Relaxed structures from a DFT study of Na on Ga's site in GaSb (F-43m)

They can include metastable forms and reference structures, such as a clean host or a free molecule. Learned potentials proposed many of the starting structures, and made any amorphous part.

A periodic cell (Ga26NaSb27, charge -2), relaxed in r2SCAN+rVV10 with forces of up to 0.17 eV/Å left:
54
Lattice="9.157 0 -9.157 0 9.157 -9.157 9.157 9.157 0" pbc="T T T"
Na 17.72 17.534 -17.773
Sb 10.456 10.535 -16.966
Sb 13.651 13.644 -16.901
Sb 16.026 16.024 -16.057
Ga 12.153 9.291 -15.357
Ga 15.255 12.251 -15.285
Ga 12.267 15.266 -15.307
Sb 10.698 7.681 -13.781
Sb 7.654 10.749 -13.766
Sb 13.739 10.693 -13.777
Sb 10.707 13.75 -13.818
Sb 16.87 13.656 -13.693
Sb 13.674 16.868 -13.701
Ga 12.23 12.242 -12.261
Ga 9.269 15.306 -12.255
Ga 15.288 15.275 -12.294
Ga 12.197 6.137 -12.227
Ga 9.147 9.175 -12.241
Ga 15.318 9.293 -12.184
Ga 18.271 12.104 -12.118
Ga 12.122 18.282 -12.142
Sb 7.683 13.772 -10.755
Sb 10.676 4.582 -10.712
Sb 7.625 7.649 -10.712
Sb 13.748 7.681 -10.728
Sb 4.553 10.704 -10.714
Sb 10.695 10.707 -10.72
Sb 13.793 13.752 -10.748
Sb 10.592 16.847 -10.593
Sb 16.914 10.557 -10.498
Ga 12.256 15.303 -9.286
Ga 12.079 2.94 -9.15
Ga 9.158 6.117 -9.18
Ga 6.098 9.185 -9.185
Ga 12.214 9.174 -9.168
Ga 9.167 12.233 -9.181
Ga 15.317 12.216 -9.248
Sb 4.554 7.676 -7.66
Sb 7.638 10.707 -7.653
Sb 13.739 10.751 -7.681
Sb 10.746 13.773 -7.71
Sb 7.62 4.609 -7.645
Sb 10.687 7.645 -7.643
Ga 9.225 3.048 -6.195
Ga 6.064 0.094 -6.091
Ga 3.052 3.086 -6.12
Ga 0.08 6.057 -6.098
Ga 6.119 6.181 -6.13
Ga 9.168 9.183 -6.11
Sb 4.586 4.63 -4.607
Sb 7.643 7.676 -4.563
Sb 10.693 10.706 -4.568
Ga 6.1 3.085 -3.071
Ga 6.055 6.05 -0.107

A periodic cell (Ga26NaSb27, charge -2), relaxed in r2SCAN+rVV10 with forces of up to 0.19 eV/Å left:
54
Lattice="9.157 0 -9.157 0 9.157 -9.157 9.157 9.157 0" pbc="T T T"
Ga 12.073 12.068 -18.281
Na 17.618 17.499 -17.893
Sb 10.437 10.487 -16.96
Sb 13.648 13.627 -16.878
Sb 16.049 16.028 -16.033
Ga 12.162 9.286 -15.34
Ga 9.233 12.18 -15.342
Ga 15.27 12.249 -15.265
Ga 12.271 15.258 -15.289
Sb 10.716 7.678 -13.754
Sb 13.75 10.691 -13.762
Sb 10.712 13.736 -13.806
Sb 7.66 10.737 -13.746
Sb 16.886 13.667 -13.687
Sb 13.681 16.865 -13.691
Ga 15.3 15.277 -12.284
Ga 12.219 6.135 -12.203
Ga 9.157 9.168 -12.22
Ga 15.333 9.298 -12.163
Ga 12.241 12.238 -12.245
Ga 9.284 15.301 -12.237
Ga 18.294 12.126 -12.117
Ga 12.138 18.282 -12.127
Sb 10.698 4.58 -10.687
Sb 7.635 7.639 -10.691
Sb 13.767 7.681 -10.701
Sb 4.566 10.7 -10.693
Sb 10.706 10.704 -10.704
Sb 7.692 13.773 -10.731
Sb 13.801 13.756 -10.738
Sb 10.618 16.841 -10.576
Sb 16.924 10.596 -10.498
Ga 3.118 6.143 -9.262
Ga 6.167 3.076 -9.229
Ga 9.169 6.109 -9.16
Ga 6.111 9.179 -9.165
Ga 12.224 9.172 -9.152
Ga 9.176 12.228 -9.164
Sb 13.751 10.754 -7.671
Sb 10.759 13.769 -7.696
Sb 7.634 4.608 -7.619
Sb 10.697 7.644 -7.628
Sb 4.574 7.669 -7.635
Sb 7.65 10.703 -7.634
Ga 6.07 0.094 -6.08
Ga 3.067 3.083 -6.106
Ga 0.104 6.066 -6.087
Ga 6.136 6.179 -6.099
Ga 9.183 9.182 -6.091
Sb 4.599 4.624 -4.585
Sb 10.708 10.707 -4.553
Sb 7.66 7.679 -4.539
Ga 6.116 3.082 -3.05
Ga 6.053 6.036 -0.072

A periodic cell (Ga26NaSb27, charge -2), relaxed in r2SCAN+rVV10 with forces of up to 0.23 eV/Å left:
54
Lattice="9.157 0 -9.157 0 9.157 -9.157 9.157 9.157 0" pbc="T T T"
Ga 12.058 12.076 -18.264
Na 17.566 17.445 -17.994
Sb 10.408 10.474 -16.975
Sb 13.633 13.641 -16.861
Sb 16.048 16.075 -16.021
Ga 12.155 9.309 -15.346
Ga 9.238 12.184 -15.343
Ga 15.272 12.268 -15.258
Ga 12.258 15.278 -15.272
Sb 10.72 7.701 -13.751
Sb 13.749 10.704 -13.761
Sb 10.703 13.747 -13.795
Sb 7.657 10.766 -13.736
Sb 16.888 13.702 -13.697
Sb 13.677 16.898 -13.692
Ga 6.142 6.149 -12.29
Ga 12.217 6.157 -12.196
Ga 9.158 9.19 -12.22
Ga 15.337 9.316 -12.16
Ga 12.248 12.256 -12.239
Ga 9.294 15.325 -12.217
Ga 9.127 3 -12.12
Sb 10.702 4.594 -10.682
Sb 7.638 7.663 -10.692
Sb 13.766 7.703 -10.695
Sb 4.568 10.732 -10.68
Sb 10.703 10.73 -10.701
Sb 7.691 13.805 -10.711
Sb 13.805 13.783 -10.738
Sb 10.64 16.878 -10.578
Sb 16.924 10.625 -10.498
Ga 3.132 6.177 -9.261
Ga 6.169 3.104 -9.23
Ga 9.174 6.13 -9.163
Ga 6.114 9.2 -9.164
Ga 9.18 12.254 -9.155
Ga 12.223 9.198 -9.148
Sb 13.744 10.792 -7.672
Sb 10.764 13.808 -7.701
Sb 7.645 4.624 -7.618
Sb 4.586 7.692 -7.623
Sb 10.699 7.664 -7.625
Sb 7.652 10.724 -7.629
Ga 6.058 0.137 -6.077
Ga 3.064 3.124 -6.105
Ga 0.104 6.107 -6.1
Ga 6.152 6.196 -6.095
Ga 9.187 9.205 -6.087
Sb 4.603 4.653 -4.579
Sb 10.705 10.743 -4.554
Sb 7.67 7.7 -4.53
Ga 2.987 0.015 -2.975
Ga 6.118 3.114 -3.036
Ga 6.031 6.049 -0.047

A periodic cell (Ga63NaSb64), relaxed in r2SCAN+rVV10:
128
Lattice="-12.2093 0 12.2093 0 12.2093 12.2093 -12.2093 12.2093 0" pbc="T T T"
Ga -9.068 9.095 0.037
Ga -6.116 9.146 3.049
Ga -3.101 0.043 3.1
Ga -6.111 3.055 3.055
Ga -3.05 6.092 3.052
Sb -4.583 4.575 4.584
Sb -7.64 7.628 4.588
Sb -10.688 10.688 4.57
Sb -13.731 13.744 4.583
Ga -12.214 18.235 6.05
Ga -6.107 0.005 6.108
Ga -3.055 3.053 6.11
Ga -6.115 6.096 6.113
Ga -3.05 9.143 6.117
Ga -15.262 9.154 6.121
Ga -9.177 9.16 6.103
Ga -12.215 12.201 6.103
Ga -6.103 12.183 6.113
Ga -9.145 15.248 6.105
Sb -7.645 4.573 7.645
Sb -10.69 7.62 7.637
Sb -4.589 7.625 7.641
Sb -13.737 10.682 7.642
Sb -7.64 10.664 7.64
Sb -16.796 13.735 7.637
Sb -10.686 13.729 7.632
Sb -13.745 16.784 7.638
Ga -9.123 0.14 9.125
Ga -0.038 9.093 9.065
Ga -15.271 6.101 9.17
Ga -9.178 6.097 9.176
Ga -12.215 9.148 9.165
Ga -18.323 9.157 9.18
Ga -6.106 9.157 9.177
Ga -15.267 12.213 9.162
Ga -9.159 12.205 9.159
Ga -6.098 15.247 9.153
Ga -18.314 15.272 9.174
Ga -12.21 15.259 9.158
Ga -15.252 18.332 9.171
Sb -10.693 4.55 10.693
Sb -13.736 7.62 10.695
Sb -7.639 7.618 10.692
Sb -16.787 10.682 10.693
Sb -10.686 10.677 10.688
Sb -4.572 10.687 10.686
Sb -13.737 13.735 10.69
Sb -7.631 13.728 10.688
Sb -19.836 13.779 10.739
Sb -16.781 16.794 10.691
Sb -10.687 16.788 10.686
Sb -13.748 19.862 10.717
Na -11.947 23.796 12.009
Ga -12.217 6.079 12.22
Ga -15.268 9.144 12.217
Ga -9.165 9.148 12.217
Ga -18.322 12.198 12.222
Ga -12.215 12.203 12.216
Ga -6.102 12.2 12.215
Ga -15.268 15.259 12.22
Ga -9.158 15.259 12.208
Ga -6.046 18.232 12.218
Ga -18.344 18.282 12.218
Ga -12.214 18.317 12.214
Ga -21.428 15.25 12.301
Ga -15.311 21.371 12.273
Sb -22.989 13.639 13.646
Sb -13.742 4.546 13.744
Sb -16.793 7.612 13.74
Sb -10.693 7.621 13.74
Sb -13.742 10.675 13.743
Sb -7.64 10.681 13.739
Sb -16.798 13.733 13.747
Sb -10.689 13.735 13.738
Sb -4.584 13.745 13.731
Sb -13.743 16.789 13.746
Sb -7.64 16.784 13.745
Sb -16.835 19.792 13.743
Sb -10.718 19.863 13.748
Sb -19.855 10.705 13.77
Sb -19.858 16.774 13.757
Sb -13.877 22.843 13.866
Ga -21.42 12.299 15.247
Ga -24.375 15.208 15.21
Ga -12.216 9.145 15.27
Ga -6.118 9.154 15.264
Ga -15.269 12.204 15.271
Ga -9.161 12.212 15.268
Ga -18.33 15.254 15.283
Ga -12.218 15.258 15.27
Ga -21.375 18.315 15.275
Ga -15.275 18.314 15.279
Ga -9.171 18.334 15.253
Ga -12.28 21.377 15.305
Sb -13.738 7.611 16.794
Sb -16.788 10.659 16.789
Sb -10.691 10.681 16.789
Sb -19.831 13.703 16.807
Sb -13.745 13.733 16.801
Sb -7.636 13.735 16.796
Sb -22.885 16.731 16.754
Sb -16.796 16.776 16.803
Sb -10.688 16.794 16.782
Sb -19.85 19.839 16.8
Sb -13.74 19.794 16.836
Sb -16.809 22.87 16.812
Ga -9.18 9.156 18.326
Ga -12.221 12.196 18.323
Ga -15.277 15.254 18.337
Ga -9.172 15.27 18.315
Ga -18.322 18.313 18.325
Ga -12.218 18.281 18.345
Sb -16.798 13.703 19.841
Sb -10.738 13.778 19.836
Sb -19.844 16.776 19.85
Sb -22.915 19.752 19.771
Sb -19.843 22.886 19.844
Sb -13.771 10.703 19.855
Sb -13.748 16.772 19.865
Sb -16.795 19.837 19.854
Ga -15.238 12.297 21.428
Ga -12.302 15.238 21.438
Ga -21.364 18.321 21.37
Sb -22.441 22.481 22.436
Sb -16.745 16.726 22.894
Sb -19.766 19.755 22.919
Sb -13.626 13.613 23.008
Ga -15.197 15.195 24.378

A periodic cell (Ga26NaSb27), relaxed in r2SCAN+rVV10:
54
Lattice="9.157 0 -9.157 0 9.157 -9.157 9.157 9.157 0" pbc="T T T"
Sb 10.363 10.396 -17.028
Sb 13.574 13.546 -16.832
Sb 16.109 16.464 -16.097
Ga 12.111 9.292 -15.36
Ga 9.225 12.147 -15.378
Ga 15.227 12.212 -15.241
Ga 9.092 6.088 -15.056
Sb 13.885 16.649 -13.898
Sb 10.647 13.697 -13.772
Sb 10.69 7.697 -13.722
Sb 13.702 10.659 -13.747
Sb 7.694 10.837 -13.623
Sb 16.821 13.555 -13.602
Ga 6.159 6.044 -12.173
Ga 12.198 6.148 -12.187
Ga 9.155 9.17 -12.174
Ga 12.214 12.232 -12.234
Ga 15.317 9.304 -12.147
Sb 10.976 16.89 -10.951
Sb 10.683 4.57 -10.685
Sb 7.637 7.632 -10.674
Sb 13.727 7.701 -10.683
Sb 10.666 10.749 -10.671
Sb 4.648 10.756 -10.704
Sb 13.754 13.707 -10.68
Sb 7.683 13.928 -10.597
Sb 16.955 10.488 -10.44
Ga 6.195 3.046 -9.226
Ga 3.106 6.206 -9.243
Ga 6.12 9.182 -9.165
Ga 12.174 9.177 -9.155
Ga 9.15 6.082 -9.149
Ga 15.055 6.079 -9.081
Ga 9.146 12.273 -9.133
Na 8.759 17.118 -9.106
Sb 13.625 10.852 -7.71
Sb 10.605 13.939 -7.683
Sb 7.619 4.59 -7.61
Sb 10.668 7.638 -7.639
Sb 4.574 7.7 -7.63
Sb 7.633 10.723 -7.631
Ga 12.159 6.038 -6.16
Ga 6.072 0.45 -6.083
Ga 2.987 3.256 -6.148
Ga 6.124 6.193 -6.111
Ga 9.168 9.187 -6.111
Sb 4.585 4.675 -4.585
Sb 7.634 7.707 -4.561
Sb 10.721 10.751 -4.645
Ga 3.275 0.151 -3.26
Ga 9.256 6.211 -3.093
Ga 6.145 3.253 -2.984
Ga 0.015 2.891 -2.901
Ga 2.86 2.856 -0.011

A periodic cell (Ga63NaSb64), relaxed in r2SCAN+rVV10:
128
Lattice="-12.2093 0 12.2093 0 12.2093 12.2093 -12.2093 12.2093 0" pbc="T T T"
Ga -3.088 0.142 3.079
Ga -12.162 9.093 3.138
Sb -4.57 4.576 4.564
Sb -7.627 7.628 4.57
Sb -10.65 10.708 4.563
Sb -13.687 13.784 4.578
Ga -6.114 0.007 6.109
Ga -3.045 3.061 6.103
Ga -6.101 6.098 6.094
Ga -9.167 9.146 6.093
Ga -15.249 9.169 6.089
Ga -12.204 12.203 6.09
Ga -6.115 12.189 6.091
Sb -7.632 4.578 7.627
Sb -10.688 7.615 7.627
Sb -4.575 7.629 7.621
Sb -13.732 10.688 7.626
Sb -7.634 10.661 7.626
Sb -16.79 13.735 7.625
Sb -10.679 13.736 7.618
Sb -13.733 16.793 7.632
Ga -9.13 0.047 9.118
Ga -12.21 9.152 9.148
Ga -9.153 12.206 9.144
Ga -12.204 15.261 9.148
Ga -6.107 3.056 9.156
Ga -9.163 6.1 9.161
Ga -3.045 6.12 9.161
Ga -18.312 9.166 9.154
Ga -6.095 9.151 9.16
Ga -15.261 12.216 9.151
Sb -4.562 10.709 10.647
Sb -10.683 4.554 10.676
Sb -13.735 7.63 10.68
Sb -7.63 7.623 10.682
Sb -16.785 10.688 10.678
Sb -10.682 10.681 10.675
Sb -19.845 13.747 10.688
Sb -13.734 13.739 10.68
Sb -7.625 13.737 10.669
Sb -16.786 16.784 10.675
Sb -10.679 16.793 10.673
Sb -13.706 19.86 10.665
Ga -12.209 6.088 12.198
Ga -3.135 9.099 12.17
Ga -15.265 9.155 12.201
Ga -9.156 9.155 12.204
Ga -18.326 12.205 12.204
Ga -12.21 12.207 12.203
Ga -6.099 12.202 12.192
Ga -15.265 15.262 12.21
Ga -9.154 15.262 12.197
Ga -18.376 18.24 12.203
Ga -12.211 18.319 12.203
Ga -21.441 15.199 12.254
Na -12.522 23.816 12.384
Sb -23.018 13.609 13.612
Sb -13.731 4.554 13.723
Sb -16.788 7.625 13.729
Sb -10.687 7.628 13.725
Sb -19.856 10.69 13.732
Sb -13.738 10.681 13.729
Sb -7.631 10.688 13.726
Sb -16.794 13.731 13.731
Sb -10.685 13.739 13.727
Sb -4.585 13.782 13.675
Sb -19.892 16.733 13.735
Sb -13.736 16.791 13.732
Sb -7.636 16.795 13.724
Sb -16.865 19.763 13.711
Sb -10.669 19.856 13.701
Sb -14.185 22.477 14.196
Ga -15.247 6.101 15.24
Ga -18.322 9.162 15.242
Ga -6.095 9.168 15.242
Ga -21.398 12.303 15.195
Ga -24.328 15.242 15.186
Ga -6.106 15.27 15.244
Ga -9.166 18.326 15.248
Ga -9.152 6.112 15.251
Ga -12.208 9.156 15.254
Ga -15.266 12.208 15.259
Ga -9.154 12.218 15.254
Ga -18.322 15.258 15.264
Ga -12.213 15.262 15.26
Ga -15.264 18.33 15.257
Sb -13.734 7.625 16.78
Sb -16.785 10.668 16.777
Sb -10.683 10.688 16.776
Sb -19.835 13.711 16.779
Sb -13.738 13.732 16.785
Sb -7.625 13.736 16.782
Sb -22.882 16.775 16.761
Sb -16.785 16.785 16.776
Sb -10.68 16.785 16.784
Sb -19.835 19.848 16.773
Sb -16.793 22.904 16.786
Sb -13.718 19.768 16.854
Ga -12.205 6.077 18.279
Ga -15.248 9.163 18.314
Ga -9.161 9.161 18.3
Ga -12.212 12.205 18.315
Ga -21.354 15.258 18.291
Ga -15.277 15.253 18.311
Ga -9.159 15.264 18.309
Ga -18.309 18.323 18.301
Ga -12.211 18.248 18.362
Sb -13.738 10.69 19.847
Sb -16.802 13.706 19.815
Sb -10.698 13.751 19.833
Sb -19.834 16.782 19.823
Sb -22.89 19.797 19.79
Sb -16.786 19.852 19.826
Sb -19.836 22.882 19.824
Sb -13.751 16.748 19.864
Ga -18.301 15.259 21.343
Ga -21.356 18.318 21.348
Ga -24.356 21.375 21.319
Ga -15.212 12.306 21.377
Ga -12.258 15.231 21.404
Ga -15.263 18.325 21.351
Sb -22.773 22.847 22.768
Sb -16.781 16.786 22.87
Sb -19.804 19.803 22.883
Sb -13.646 13.667 22.962
Ga -15.209 15.26 24.321
Ga -18.293 18.294 24.406
Ga -21.329 21.376 24.355

A periodic cell (Ga26NaSb27), relaxed in r2SCAN+rVV10 with forces of up to 0.14 eV/Å left:
54
Lattice="9.157 0 -9.157 0 9.157 -9.157 9.157 9.157 0" pbc="T T T"
Sb 10.574 10.565 -16.946
Sb 13.617 13.657 -16.8
Sb 16.463 16.201 -16.359
Ga 12.171 9.254 -15.348
Ga 9.25 12.195 -15.343
Ga 15.244 12.233 -15.274
Ga 15.244 18.268 -15.202
Sb 7.684 10.67 -13.773
Sb 13.698 10.694 -13.787
Sb 10.753 7.673 -13.707
Sb 16.761 13.712 -13.685
Sb 10.631 13.766 -13.74
Sb 13.64 16.781 -13.669
Ga 15.281 9.267 -12.262
Ga 12.21 12.261 -12.255
Ga 6.095 6.145 -12.188
Ga 9.175 9.167 -12.197
Ga 6.146 12.195 -12.24
Ga 9.214 15.359 -12.15
Ga 12.096 18.298 -12.1
Sb 16.81 10.801 -10.827
Sb 10.727 4.606 -10.695
Sb 7.638 7.652 -10.671
Sb 13.789 7.682 -10.694
Sb 4.582 10.681 -10.717
Sb 10.705 10.714 -10.693
Sb 7.651 13.73 -10.704
Sb 13.653 13.819 -10.688
Sb 10.446 16.978 -10.487
Ga 15.285 12.298 -9.309
Ga 9.171 6.113 -9.167
Ga 6.09 9.178 -9.151
Ga 12.226 9.178 -9.166
Ga 2.991 12.129 -9.169
Ga 12.112 15.396 -9.219
Ga 9.162 12.229 -9.146
Na 17.293 9.304 -8.562
Sb 7.642 4.572 -7.658
Sb 13.836 10.667 -7.699
Sb 4.567 7.641 -7.635
Sb 10.679 7.663 -7.646
Sb 7.631 10.7 -7.634
Sb 10.75 13.707 -7.641
Ga 3.157 3.029 -6.141
Ga 6.137 6.136 -6.134
Ga 12.171 6.114 -6.114
Ga 9.156 9.189 -6.095
Ga 0.174 6.014 -5.979
Sb 4.632 4.585 -4.598
Sb 7.632 7.651 -4.578
Sb 10.744 10.693 -4.608
Ga 0.081 3.105 -3.11
Ga 3.126 6.12 -3.047
Ga 6.007 5.995 -0.051

A periodic cell (Ga63NaSb64, charge -1, net moment 1 μB), relaxed in r2SCAN+rVV10:
128
Lattice="-12.2093 0 12.2093 0 12.2093 12.2093 -12.2093 12.2093 0" pbc="T T T"
Ga -9.087 9.08 0.069
Ga -3.048 6.099 3.049
Ga -6.113 9.14 3.035
Sb -10.695 10.679 4.547
Sb -4.582 4.575 4.576
Sb -7.639 7.628 4.578
Sb -13.737 13.735 4.567
Ga -12.2 18.243 6.047
Ga -6.112 6.094 6.103
Ga -3.045 9.146 6.117
Ga -9.179 9.161 6.091
Ga -12.215 12.195 6.084
Ga -6.11 12.185 6.088
Ga -9.155 15.243 6.098
Ga -15.256 15.257 6.099
Sb -7.64 4.572 7.633
Sb -10.686 7.621 7.626
Sb -4.587 7.625 7.633
Sb -13.736 10.676 7.626
Sb -7.634 10.669 7.623
Sb -16.789 13.733 7.623
Sb -10.69 13.722 7.623
Sb -13.736 16.786 7.626
Ga -9.089 0.102 9.081
Ga -0.058 9.093 9.094
Ga -15.265 12.203 9.148
Ga -9.158 12.202 9.149
Ga -6.114 15.238 9.138
Ga -12.211 15.255 9.148
Ga -9.178 6.09 9.168
Ga -3.043 6.117 9.16
Ga -12.216 9.142 9.153
Ga -6.104 9.16 9.168
Ga -18.316 15.255 9.157
Sb -10.693 4.55 10.684
Sb -13.738 7.617 10.682
Sb -7.635 7.62 10.679
Sb -16.791 10.68 10.682
Sb -10.684 10.673 10.676
Sb -4.561 10.678 10.684
Sb -13.737 13.729 10.678
Sb -7.633 13.723 10.683
Sb -19.844 13.774 10.722
Sb -16.78 16.782 10.674
Sb -10.684 16.787 10.675
Sb -13.764 19.856 10.725
Ga -12.22 6.074 12.209
Ga -15.267 9.143 12.206
Ga -9.162 9.143 12.209
Ga -18.327 12.196 12.205
Ga -12.211 12.196 12.204
Ga -6.095 12.195 12.206
Ga -15.265 15.252 12.211
Ga -9.158 15.256 12.204
Ga -6.058 18.242 12.191
Ga -18.339 18.273 12.199
Ga -12.212 18.307 12.201
Ga -21.428 15.239 12.296
Ga -15.305 21.364 12.3
Sb -22.999 13.65 13.633
Sb -13.748 4.554 13.74
Sb -16.791 7.611 13.724
Sb -10.693 7.617 13.729
Sb -13.739 10.675 13.733
Sb -7.634 10.676 13.73
Sb -16.796 13.729 13.737
Sb -10.684 13.728 13.732
Sb -4.578 13.734 13.732
Sb -19.852 16.772 13.736
Sb -13.742 16.785 13.737
Sb -7.633 16.784 13.732
Sb -16.837 19.784 13.737
Sb -19.855 10.707 13.766
Sb -10.734 19.85 13.758
Sb -13.785 22.878 13.767
Ga -21.434 12.297 15.231
Ga -24.386 15.203 15.206
Ga -9.166 18.324 15.248
Ga -9.161 6.096 15.258
Ga -12.212 9.145 15.261
Ga -6.123 9.133 15.256
Ga -15.268 12.2 15.26
Ga -9.155 12.202 15.261
Ga -18.331 15.247 15.269
Ga -12.215 15.253 15.26
Ga -6.109 15.255 15.252
Ga -15.28 18.301 15.271
Ga -12.309 21.371 15.284
Ga -15.269 24.405 15.26
Sb -22.89 16.733 16.741
Sb -13.735 7.622 16.79
Sb -16.787 10.655 16.78
Sb -10.688 10.679 16.788
Sb -19.844 13.709 16.792
Sb -13.743 13.729 16.788
Sb -7.632 13.734 16.788
Sb -16.8 16.768 16.793
Sb -10.682 16.784 16.777
Sb -19.858 19.834 16.798
Sb -13.746 19.794 16.819
Sb -16.779 22.863 16.768
Ga -9.171 9.156 18.328
Ga -12.217 12.195 18.317
Ga -6.065 12.2 18.267
Ga -15.277 15.245 18.323
Ga -9.17 15.252 18.316
Ga -18.323 18.302 18.313
Ga -12.211 18.285 18.323
Ga -15.264 21.346 18.323
Sb -16.81 13.708 19.824
Sb -10.737 13.77 19.842
Sb -19.851 16.78 19.84
Sb -13.745 16.782 19.836
Sb -22.923 19.776 19.778
Sb -16.809 19.838 19.846
Sb -19.807 22.916 19.796
Sb -13.769 10.712 19.858
Ga -15.255 12.3 21.419
Ga -12.307 15.25 21.414
Ga -21.369 18.325 21.362
Ga -15.27 18.31 21.356
Ga -18.335 21.372 21.373
Sb -22.421 22.453 22.436
Sb -16.762 16.74 22.869
Sb -19.783 19.777 22.914
Sb -13.684 13.69 22.974
Na -24.161 23.918 24.076
Ga -15.24 15.227 24.384

A periodic cell (Ga26NaSb27, charge -1, net moment 1 μB), relaxed in r2SCAN+rVV10 with forces of up to 0.11 eV/Å left:
54
Lattice="9.157 0 -9.157 0 9.157 -9.157 9.157 9.157 0" pbc="T T T"
Sb 10.484 10.511 -16.998
Sb 13.649 13.678 -16.795
Sb 16.523 16.666 -16.515
Ga 12.133 9.295 -15.332
Ga 9.098 6.102 -15.159
Ga 15.238 12.239 -15.241
Sb 10.679 7.688 -13.75
Sb 10.659 13.662 -13.825
Sb 13.727 10.676 -13.738
Sb 7.642 10.759 -13.717
Sb 13.733 16.805 -13.729
Sb 16.79 13.673 -13.648
Ga 6.111 6.11 -12.187
Ga 12.202 6.18 -12.196
Ga 9.152 9.19 -12.208
Ga 12.227 12.242 -12.227
Ga 9.112 2.997 -12.095
Ga 15.326 9.301 -12.139
Sb 11.107 16.522 -11.088
Sb 10.693 4.602 -10.689
Sb 7.639 7.656 -10.678
Sb 13.754 7.691 -10.677
Sb 10.686 10.724 -10.684
Sb 4.611 10.775 -10.658
Sb 13.834 13.65 -10.659
Sb 7.653 13.838 -10.648
Sb 16.994 10.513 -10.494
Ga 6.232 2.97 -9.189
Ga 3.179 6.077 -9.166
Ga 9.163 6.112 -9.153
Ga 6.117 9.19 -9.163
Ga 9.165 12.253 -9.155
Na 9.242 17.392 -9.246
Ga 12.097 2.993 -9.107
Ga 15.169 6.106 -9.101
Ga 12.216 9.194 -9.146
Sb 7.628 4.598 -7.624
Sb 4.578 7.697 -7.622
Sb 10.684 7.662 -7.635
Sb 7.634 10.73 -7.626
Sb 13.721 10.76 -7.633
Sb 10.653 13.839 -7.645
Ga 9.198 2.976 -6.225
Ga 3.04 3.162 -6.122
Ga 12.194 6.113 -6.107
Ga 6.123 6.17 -6.106
Ga 9.172 9.193 -6.104
Ga 6.038 0.124 -6.03
Sb 4.582 4.659 -4.572
Sb 7.633 7.7 -4.564
Sb 10.669 10.776 -4.6
Ga 9.18 6.087 -3.157
Ga 3.137 0.172 -3.126
Ga 6.133 3.157 -3.033

A periodic cell (Ga26NaSb27), relaxed in HSE06:
54
Lattice="9.157 0 -9.157 0 9.157 -9.157 9.157 9.157 0" pbc="T T T"
Ga 12.071 12.133 -18.217
Sb 10.44 10.398 -17.078
Sb 13.677 13.689 -16.812
Sb 16.486 16.832 -16.459
Ga 12.104 9.283 -15.359
Ga 9.152 12.004 -15.433
Ga 9.072 6.183 -15.185
Ga 15.228 12.234 -15.239
Sb 10.619 13.554 -13.867
Sb 13.709 10.657 -13.766
Sb 10.689 7.69 -13.739
Sb 7.609 10.739 -13.655
Sb 16.788 13.71 -13.696
Sb 13.524 16.617 -13.523
Ga 12.198 6.17 -12.182
Ga 9.155 9.166 -12.187
Ga 12.223 12.207 -12.235
Ga 6.135 6.029 -12.119
Ga 15.305 9.304 -12.149
Ga 18.227 12.194 -12.11
Sb 11.39 16.509 -11.37
Sb 10.697 4.577 -10.685
Sb 7.641 7.631 -10.663
Sb 13.752 7.697 -10.677
Sb 10.682 10.719 -10.675
Sb 4.708 10.868 -10.586
Sb 13.84 13.567 -10.628
Sb 7.723 13.939 -10.619
Sb 16.992 10.508 -10.526
Na 9.121 17.169 -9.572
Ga 3.245 6.102 -9.207
Ga 9.162 6.072 -9.152
Ga 9.184 12.276 -9.16
Ga 6.238 2.897 -9.137
Ga 15.197 6.182 -9.054
Ga 6.148 9.174 -9.141
Ga 12.198 9.171 -9.143
Sb 10.633 13.943 -7.701
Sb 7.633 4.558 -7.62
Sb 10.67 7.635 -7.633
Sb 4.596 7.703 -7.61
Sb 13.662 10.743 -7.594
Sb 7.645 10.763 -7.63
Ga 3.021 3.251 -6.17
Ga 12.13 6.02 -6.139
Ga 6.134 6.139 -6.113
Ga 9.16 9.18 -6.128
Ga 5.898 0.153 -5.887
Sb 10.604 10.872 -4.688
Sb 4.583 4.667 -4.565
Sb 7.623 7.712 -4.578
Ga 9.232 6.095 -3.252
Ga 3.076 0.516 -3.056
Ga 6.19 3.248 -3.007

A periodic cell (Ga26NaSb27, charge -1, net moment 1 μB), relaxed in HSE06:
54
Lattice="9.157 0 -9.157 0 9.157 -9.157 9.157 9.157 0" pbc="T T T"
Ga 12.08 12.138 -18.224
Ga 15.226 15.313 -18.187
Sb 10.426 10.432 -17.08
Sb 13.659 13.707 -16.793
Sb 16.72 16.828 -16.647
Ga 12.086 9.296 -15.36
Ga 9.195 12.056 -15.412
Ga 9.087 6.148 -15.19
Ga 15.218 12.242 -15.234
Sb 13.691 10.67 -13.757
Sb 10.639 13.622 -13.842
Sb 10.692 7.679 -13.741
Sb 7.629 10.731 -13.714
Sb 16.756 13.747 -13.692
Sb 13.7 16.797 -13.711
Ga 6.08 6.119 -12.166
Ga 12.217 6.185 -12.175
Ga 9.153 9.178 -12.206
Ga 12.211 12.233 -12.219
Ga 9.088 3.095 -12.143
Ga 15.298 9.32 -12.143
Sb 11.234 16.372 -11.169
Sb 10.705 4.606 -10.676
Sb 7.635 7.65 -10.668
Sb 13.778 7.69 -10.656
Sb 10.682 10.713 -10.673
Sb 16.925 10.658 -10.56
Sb 4.613 10.78 -10.627
Sb 13.797 13.662 -10.642
Sb 7.645 13.832 -10.623
Na 9.062 17.426 -9.757
Ga 6.18 3.003 -9.149
Ga 3.177 6.053 -9.084
Ga 9.158 6.103 -9.148
Ga 6.117 9.181 -9.149
Ga 12.216 9.186 -9.139
Ga 9.168 12.247 -9.146
Sb 7.638 4.587 -7.602
Sb 4.588 7.698 -7.59
Sb 10.676 7.655 -7.624
Sb 7.623 10.737 -7.612
Sb 13.725 10.727 -7.604
Sb 10.645 13.813 -7.604
Ga 3.047 3.13 -6.099
Ga 6.128 6.147 -6.085
Ga 12.174 6.096 -6.094
Ga 9.162 9.19 -6.101
Ga 6.062 0.052 -6.04
Sb 4.581 4.643 -4.554
Sb 10.636 10.782 -4.584
Sb 7.628 7.705 -4.545
Ga 9.16 6.042 -3.174
Ga 3.109 0.201 -3.091
Ga 6.137 3.143 -3.025
